Relaxed structures: GaAl4As5

In GaAl4As5, every Al atom was replaced by B, In or Sb. Each began in the structure of GaAl4As5, and the atoms and the lattice relaxed within its symmetry.

GaB4As5 (Cm), relaxed in PBEsol (VASP):
{"group": "Cm", "cell": {"a": 11.587, "b": 3.483, "c": 8.594, "beta": 119.04}, "sites": [["As", "2a", 0.105, 0.5, 0.1446], ["As", "2a", 0.193, 0, 0.5175], ["As", "2a", 0.3224, 0.5, 0.9882], ["As", "2a", 0.4044, 0, 0.3582], ["As", "2a", 0.4766, 0.5, 0.7448], ["B", "2a", 0.0061, 0, 0.0051], ["B", "2a", 0.0951, 0.5, 0.3814], ["B", "2a", 0.307, 0.5, 0.2175], ["B", "2a", 0.3924, 0, 0.5942], ["Ga", "2a", 0.198, 0, 0.7984]]}

GaSb4As5 (Cm), unstable to distortion according to a learned potential, relaxed in PBEsol (VASP):
{"group": "Cm", "cell": {"a": 14.518, "b": 3.878, "c": 10.806, "beta": 105.33}, "sites": [["As", "2a", 0.0342, 0.5, 0.7974], ["As", "2a", 0.1868, 0.5, 0.733], ["As", "2a", 0.197, 0.5, 0.377], ["As", "2a", 0.2266, 0, 0.068], ["As", "2a", 0.4571, 0.5, 0.269], ["Ga", "2a", 0.2826, 0.5, 0.2103], ["Sb", "2a", 0.0404, 0, 0.9697], ["Sb", "2a", 0.2961, 0, 0.866], ["Sb", "2a", 0.2989, 0, 0.5171], ["Sb", "2a", 0.4804, 0, 0.4424]]}
